Relaxed structures: HfSn3O8

In HfSn3O8 at 1.5 GPa, every O atom was replaced by S or Se. Each began in the structure of HfSn3O8, and the atoms and the lattice relaxed at 1.5 GPa within its symmetry.

HfSn3S8 (Cmmm), at 1.5 GPa, relaxed in r2SCAN (VASP):
{"group": "Cmmm", "cell": {"a": 9.285, "b": 12.814, "c": 4.527}, "sites": [["Hf", "2b", 0, 0.5, 0], ["S", "4j", 0, 0.1634, 0.5], ["S", "4j", 0, 0.4185, 0.5], ["S", "8p", 0.2128, 0.3688, 0], ["Sn", "2a", 0, 0, 0], ["Sn", "4f", 0.25, 0.25, 0.5]]}

HfSn3S8 (Cmmm), at 1.5 GPa, relaxed in PBEsol (VASP):
{"group": "Cmmm", "cell": {"a": 9.22, "b": 12.546, "c": 4.519}, "sites": [["Hf", "2b", 0, 0.5, 0], ["S", "4j", 0, 0.1607, 0.5], ["S", "4j", 0, 0.4158, 0.5], ["S", "8p", 0.2143, 0.3692, 0], ["Sn", "2a", 0, 0, 0], ["Sn", "4f", 0.25, 0.25, 0.5]]}

HfSn3Se8 (Cmmm), at 1.5 GPa, relaxed in r2SCAN (VASP):
{"group": "Cmmm", "cell": {"a": 10.321, "b": 11.317, "c": 5.213}, "sites": [["Hf", "2b", 0, 0.5, 0], ["Se", "4j", 0, 0.1271, 0.5], ["Se", "4j", 0, 0.3853, 0.5], ["Se", "8p", 0.2291, 0.3787, 0], ["Sn", "2a", 0, 0, 0], ["Sn", "4f", 0.25, 0.25, 0.5]]}

HfSn3Se8 (Cmmm), at 1.5 GPa, relaxed in PBEsol (VASP):
{"group": "Cmmm", "cell": {"a": 10.209, "b": 11.194, "c": 5.165}, "sites": [["Hf", "2b", 0, 0.5, 0], ["Se", "4j", 0, 0.1262, 0.5], ["Se", "4j", 0, 0.3835, 0.5], ["Se", "8p", 0.2301, 0.3776, 0], ["Sn", "2a", 0, 0, 0], ["Sn", "4f", 0.25, 0.25, 0.5]]}
